Relaxed structures: Li3Sb

In Li3Sb, every Li atom was replaced by K or Cu. Each began in the structure of Li3Sb, and the atoms and the lattice relaxed within its symmetry.

Li3Sb (Fm-3m), relaxed in SCAN (GPAW):
{"group": "Fm-3m", "cell": {"a": 6.545}, "sites": [["Li", "4b", 0, 0, 0.5], ["Li", "8c", 0.25, 0.25, 0.25], ["Sb", "4a", 0, 0, 0]]}

K3Sb (Fm-3m), relaxed in r2SCAN (VASP):
{"group": "Fm-3m", "cell": {"a": 8.456}, "sites": [["K", "4b", 0, 0, 0.5], ["K", "8c", 0.25, 0.25, 0.25], ["Sb", "4a", 0, 0, 0]]}

K3Sb (Fm-3m), relaxed in PBEsol (Quantum ESPRESSO):
{"group": "Fm-3m", "cell": {"a": 8.339}, "sites": [["K", "4b", 0, 0, 0.5], ["K", "8c", 0.25, 0.25, 0.25], ["Sb", "4a", 0, 0, 0]]}

K3Sb (Fm-3m), relaxed in LDA (GPAW):
{"group": "Fm-3m", "cell": {"a": 8.17}, "sites": [["K", "4b", 0, 0, 0.5], ["K", "8c", 0.25, 0.25, 0.25], ["Sb", "4a", 0, 0, 0]]}

K3Sb (Fm-3m), relaxed in SCAN (GPAW):
{"group": "Fm-3m", "cell": {"a": 8.411}, "sites": [["K", "4b", 0, 0, 0.5], ["K", "8c", 0.25, 0.25, 0.25], ["Sb", "4a", 0, 0, 0]]}

Cu3Sb (Fm-3m), unstable to distortion according to a learned potential, relaxed in r2SCAN (VASP):
{"group": "Fm-3m", "cell": {"a": 6.173}, "sites": [["Cu", "4b", 0, 0, 0.5], ["Cu", "8c", 0.25, 0.25, 0.25], ["Sb", "4a", 0, 0, 0]]}

Cu3Sb (Fm-3m), unstable to distortion according to a learned potential, relaxed in LDA (GPAW):
{"group": "Fm-3m", "cell": {"a": 6.065}, "sites": [["Cu", "4b", 0, 0, 0.5], ["Cu", "8c", 0.25, 0.25, 0.25], ["Sb", "4a", 0, 0, 0]]}

Cu3Sb (Fm-3m), unstable to distortion according to a learned potential, relaxed in SCAN (GPAW):
{"group": "Fm-3m", "cell": {"a": 6.146}, "sites": [["Cu", "4b", 0, 0, 0.5], ["Cu", "8c", 0.25, 0.25, 0.25], ["Sb", "4a", 0, 0, 0]]}
